Monoclinic Rb2Au2I5Cl from first principles

Rb2Au2I5Cl was built from RbAuI3 (C2/m) by replacing 16.7% of the I by Cl in an ordered pattern.

Structure relaxed by r2SCAN in the program VASP. Also run on that structure: the hybrid HSE06@PBE (GPAW). Relaxed separately: PBEsol (VASP) and the machine-learned potential PET-OMat-S+D3(BJ).

Computing times, on virtual CPUs of a shared Intel Xeon server
Method | k-points | One run
r2SCAN (VASP) | 4×4×4 | not given
PBEsol (VASP) | 4×4×4 | not given
HSE06@PBE (GPAW) | 2×2×2 | 1.7 min on 4 CPUs
PET-OMat-S+D3(BJ) | n/a | under 1 s on 1 CPU
One run is the wall time to compute the 10-atom cell from scratch, at fixed geometry with those k-points, plus any analysis of its bands, orbitals and charges, which differs between methods.

Spin-orbit coupling is left out of the properties listed below, though the crystal holds I. The formation energy's elemental references include the I2 molecule.

Monoclinic, Cm (No. 8), with a = 13.385 Å, b = 8.035 Å, c = 8.630 Å, β = 120.9°
Rb 2a (0.7340, 0, 0.236), 2a (0.2636, 0, 0.729)
Cl 2a (0.2870, 0, 0.362)
I 4b (0.0361, 0.233, 0.816), 4b (0.4698, 0.264, 0.195), 2a (0.7123, 0, 0.649)
Au 2a (0.0024, 0, 0.006), 2a (0.4888, 0, 0.497)

Property | Method and value
Band gap (eV) | r2SCAN gives 0.72, HSE06@PBE gives 1.05, PBEsol gives 0.42
Formation energy (eV/atom) | r2SCAN gives −0.976, PBEsol gives −0.882, PET-OMat-S+D3(BJ) gives −0.978
Volume per atom (Å³) | r2SCAN gives 39.84, PBEsol gives 37.36, PET-OMat-S+D3(BJ) gives 37.80
Harmonic-mean electron mass (m_e) | r2SCAN gives 0.246, PBEsol gives 0.143
Harmonic-mean hole mass (m_e) | r2SCAN gives 0.33

In r2SCAN the gap is indirect; the valence edge is mainly I p and Au d; the conduction edge is mainly I p and Au d.

At 0 K, PET-OMat-S+D3(BJ) finds a vibration that is very soft or unstable. Its r2SCAN energy of mixing from RbAuI3 and RbAuCl3 in the C2/m structure is +4 meV/atom.